Crystal record: WIrO4 (P-6m2)

WIrO4 was derived from WMoO4 (P-6m2; itself made from WS2 by substitution) by replacing Mo by Ir.

We optimised the atoms and lattice with plane-wave PBE+D3(BJ) in VASP, keeping the symmetry.

Computing times, on virtual CPUs of a shared server
Method | k-points | One run
PBE+D3(BJ) (VASP) | 15×15×4 | 84 s on 1 CPU
r2SCAN+rVV10 (VASP) | 15×15×4 | 6.4 min on 1 CPU
One run is the wall time to compute the 6-atom cell from scratch, at fixed geometry with those k-points, plus any analysis of its bands, orbitals and charges, which differs between methods.

A machine-learned potential finds that this structure, once disturbed, distorts and gains at least 237 meV per atom. The density of states is a broadened average over interpolated bands, and can be 20% or more from the value at the Fermi level itself.

Formation energy (eV/atom): PBE+D3(BJ) gives −0.770
Volume per atom (Å³): PBE+D3(BJ) gives 11.91
Density of states at E_F (states/eV per atom): PBE+D3(BJ) gives 0.97

It has no band gap in PBE+D3(BJ), and the states at the Fermi level are mainly Ir d and O p.

{"space_group": "P-6m2 (No. 187)", "abc_angstrom": [2.885, 2.885, 9.91], "angles": [90, 90, 120], "sites": [["O", "2i", 0.6667, 0.3333, 0.3744], ["O", "2g", 0, 0, 0.1236], ["Ir", "1b", 0, 0, 0.5], ["W", "1e", 0.6667, 0.3333, 0]]}